Relaxed structures: K2PdF4

In K2PdF4, every F atom was replaced by H, Cl or Br. Each began in the structure of K2PdF4, and the atoms and the lattice relaxed within its symmetry.

K2PdF4 (I4/mmm), relaxed in PW91 (GPAW):
{"group": "I4/mmm", "cell": {"a": 4.377, "c": 13.025}, "sites": [["F", "4c", 0, 0.5, 0], ["F", "4e", 0, 0, 0.1615], ["K", "4e", 0, 0, 0.3604], ["Pd", "2a", 0, 0, 0]]}

K2PdH4 (I4/mmm), relaxed in PBEsol (ABINIT):
{"group": "I4/mmm", "cell": {"a": 3.757, "c": 18.035}, "sites": [["H", "4c", 0, 0.5, 0], ["H", "4e", 0, 0, 0.0929], ["K", "4e", 0, 0, 0.3896], ["Pd", "2a", 0, 0, 0]]}

K2PdH4 (I4/mmm), relaxed in PBE (CP2K):
{"group": "I4/mmm", "cell": {"a": 3.787, "c": 18.341}, "sites": [["H", "4c", 0, 0.5, 0], ["H", "4e", 0, 0, 0.0913], ["K", "4e", 0, 0, 0.3878], ["Pd", "2a", 0, 0, 0]]}

K2PdCl4 (I4/mmm), unstable to distortion according to a learned potential, relaxed in PBEsol (ABINIT):
{"group": "I4/mmm", "cell": {"a": 4.914, "c": 15.152}, "sites": [["Cl", "4c", 0, 0.5, 0], ["Cl", "4e", 0, 0, 0.1587], ["K", "4e", 0, 0, 0.3634], ["Pd", "2a", 0, 0, 0]]}

K2PdCl4 (I4/mmm), unstable to distortion according to a learned potential, relaxed in PBE (CP2K):
{"group": "I4/mmm", "cell": {"a": 5.026, "c": 15.554}, "sites": [["Cl", "4c", 0, 0.5, 0], ["Cl", "4e", 0, 0, 0.1581], ["K", "4e", 0, 0, 0.3633], ["Pd", "2a", 0, 0, 0]]}

K2PdBr4 (I4/mmm), unstable to distortion according to a learned potential, relaxed in PBEsol (ABINIT):
{"group": "I4/mmm", "cell": {"a": 5.181, "c": 15.943}, "sites": [["Br", "4c", 0, 0.5, 0], ["Br", "4e", 0, 0, 0.1593], ["K", "4e", 0, 0, 0.3644], ["Pd", "2a", 0, 0, 0]]}

K2PdBr4 (I4/mmm), unstable to distortion according to a learned potential, relaxed in PW91 (GPAW):
{"group": "I4/mmm", "cell": {"a": 5.308, "c": 16.278}, "sites": [["Br", "4c", 0, 0.5, 0], ["Br", "4e", 0, 0, 0.159], ["K", "4e", 0, 0, 0.3647], ["Pd", "2a", 0, 0, 0]]}

K2PdBr4 (I4/mmm), unstable to distortion according to a learned potential, relaxed in PBE (CP2K):
{"group": "I4/mmm", "cell": {"a": 5.317, "c": 16.421}, "sites": [["Br", "4c", 0, 0.5, 0], ["Br", "4e", 0, 0, 0.1592], ["K", "4e", 0, 0, 0.3643], ["Pd", "2a", 0, 0, 0]]}
